Relaxed structures: HfNb3Sn2

In HfNb3Sn2, every Hf atom was replaced by V, Ta or W. Each began in the structure of HfNb3Sn2, and the atoms and the lattice relaxed within its symmetry.

HfNb3Sn2 (Amm2), relaxed in PBEsol (our DFT code):
{"group": "Amm2", "cell": {"a": 5.023, "b": 5.024, "c": 9.151}, "sites": [["Hf", "2b", 0.5, 0, 0.8285], ["Nb", "2a", 0, 0, 0.325], ["Nb", "2a", 0, 0, 0.6694], ["Nb", "2b", 0.5, 0, 0.1739], ["Sn", "2a", 0, 0, 0.0016], ["Sn", "2b", 0.5, 0, 0.5017]]}

HfNb3Sn2 (Amm2), relaxed in SCAN+rVV10 (VASP):
{"group": "Amm2", "cell": {"a": 5.042, "b": 5.038, "c": 9.143}, "sites": [["Hf", "2b", 0.5, 0, 0.1709], ["Nb", "2a", 0, 0, 0.3313], ["Nb", "2a", 0, 0, 0.6746], ["Nb", "2b", 0.5, 0, 0.8264], ["Sn", "2a", 0, 0, 0.9987], ["Sn", "2b", 0.5, 0, 0.4982]]}

HfNb3Sn2 (Amm2), relaxed in HSE06 (our DFT code):
{"group": "Amm2", "cell": {"a": 5.056, "b": 5.06, "c": 9.161}, "sites": [["Hf", "2b", 0.5, 0, 0.829], ["Nb", "2a", 0, 0, 0.326], ["Nb", "2a", 0, 0, 0.6673], ["Nb", "2b", 0.5, 0, 0.1736], ["Sn", "2a", 0, 0, 0.002], ["Sn", "2b", 0.5, 0, 0.502]]}

Nb3VSn2 (Amm2), relaxed in PBEsol (our DFT code):
{"group": "Amm2", "cell": {"a": 4.886, "b": 4.89, "c": 9.013}, "sites": [["Nb", "2a", 0, 0, 0.327], ["Nb", "2a", 0, 0, 0.677], ["Nb", "2b", 0.5, 0, 0.1772], ["Sn", "2a", 0, 0, 0.998], ["Sn", "2b", 0.5, 0, 0.4999], ["V", "2b", 0.5, 0, 0.8209]]}

Nb3VSn2 (Amm2), relaxed in SCAN+rVV10 (VASP):
{"group": "Amm2", "cell": {"a": 4.913, "b": 4.918, "c": 8.984}, "sites": [["Nb", "2a", 0, 0, 0.3279], ["Nb", "2a", 0, 0, 0.6762], ["Nb", "2b", 0.5, 0, 0.1755], ["Sn", "2a", 0, 0, 0.9979], ["Sn", "2b", 0.5, 0, 0.4999], ["V", "2b", 0.5, 0, 0.8226]]}

TaNb3Sn2 (Amm2), relaxed in PBEsol (our DFT code):
{"group": "Amm2", "cell": {"a": 4.973, "b": 4.974, "c": 9.063}, "sites": [["Nb", "2a", 0, 0, 0.3254], ["Nb", "2a", 0, 0, 0.6744], ["Nb", "2b", 0.5, 0, 0.1741], ["Sn", "2a", 0, 0, 0.0002], ["Sn", "2b", 0.5, 0, 0.5], ["Ta", "2b", 0.5, 0, 0.8259]]}

TaNb3Sn2 (Amm2), relaxed in SCAN+rVV10 (VASP):
{"group": "Amm2", "cell": {"a": 4.994, "b": 4.994, "c": 9.041}, "sites": [["Nb", "2a", 0, 0, 0.326], ["Nb", "2a", 0, 0, 0.6735], ["Nb", "2b", 0.5, 0, 0.8263], ["Sn", "2a", 0, 0, 0.9998], ["Sn", "2b", 0.5, 0, 0.5002], ["Ta", "2b", 0.5, 0, 0.1742]]}

Nb3WSn2 (Amm2), relaxed in PBEsol (our DFT code):
{"group": "Amm2", "cell": {"a": 4.91, "b": 4.91, "c": 9.076}, "sites": [["Nb", "2a", 0, 0, 0.3219], ["Nb", "2a", 0, 0, 0.6735], ["Nb", "2b", 0.5, 0, 0.8245], ["Sn", "2a", 0, 0, 0.0001], ["Sn", "2b", 0.5, 0, 0.5018], ["W", "2b", 0.5, 0, 0.1783]]}

Nb3WSn2 (Amm2), relaxed in SCAN+rVV10 (VASP):
{"group": "Amm2", "cell": {"a": 4.93, "b": 4.929, "c": 9.056}, "sites": [["Nb", "2a", 0, 0, 0.3223], ["Nb", "2a", 0, 0, 0.6718], ["Nb", "2b", 0.5, 0, 0.8253], ["Sn", "2a", 0, 0, 0.9998], ["Sn", "2b", 0.5, 0, 0.5024], ["W", "2b", 0.5, 0, 0.1785]]}

Nb3WSn2 (Amm2), relaxed in HSE06 (our DFT code):
{"group": "Amm2", "cell": {"a": 4.938, "b": 4.933, "c": 9.059}, "sites": [["Nb", "2a", 0, 0, 0.3224], ["Nb", "2a", 0, 0, 0.6726], ["Nb", "2b", 0.5, 0, 0.8244], ["Sn", "2a", 0, 0, 0.0001], ["Sn", "2b", 0.5, 0, 0.5019], ["W", "2b", 0.5, 0, 0.1786]]}

Nb3VSn2 (Amm2), held on the lattice of HfNb3Sn2, relaxed in r2SCAN (our DFT code):
{"group": "Amm2", "cell": {"a": 5.069, "b": 5.07, "c": 9.203}, "sites": [["Nb", "2a", 0, 0, 0.3274], ["Nb", "2a", 0, 0, 0.6765], ["Nb", "2b", 0.5, 0, 0.1766], ["Sn", "2a", 0, 0, 0.9985], ["Sn", "2b", 0.5, 0, 0.5002], ["V", "2b", 0.5, 0, 0.8208]]}

Nb3VSn2 (Amm2), held on the lattice of HfNb3Sn2, relaxed in PBEsol (our DFT code):
{"group": "Amm2", "cell": {"a": 5.023, "b": 5.024, "c": 9.151}, "sites": [["Nb", "2a", 0, 0, 0.3267], ["Nb", "2a", 0, 0, 0.6771], ["Nb", "2b", 0.5, 0, 0.178], ["Sn", "2a", 0, 0, 0.9984], ["Sn", "2b", 0.5, 0, 0.5003], ["V", "2b", 0.5, 0, 0.8195]]}

Nb3VSn2 (Amm2), held on the lattice of HfNb3Sn2, relaxed in SCAN+rVV10 (VASP):
{"group": "Amm2", "cell": {"a": 5.042, "b": 5.038, "c": 9.143}, "sites": [["Nb", "2a", 0, 0, 0.3236], ["Nb", "2a", 0, 0, 0.6725], ["Nb", "2b", 0.5, 0, 0.8238], ["Sn", "2a", 0, 0, 0.0018], ["Sn", "2b", 0.5, 0, 0.4997], ["V", "2b", 0.5, 0, 0.1786]]}
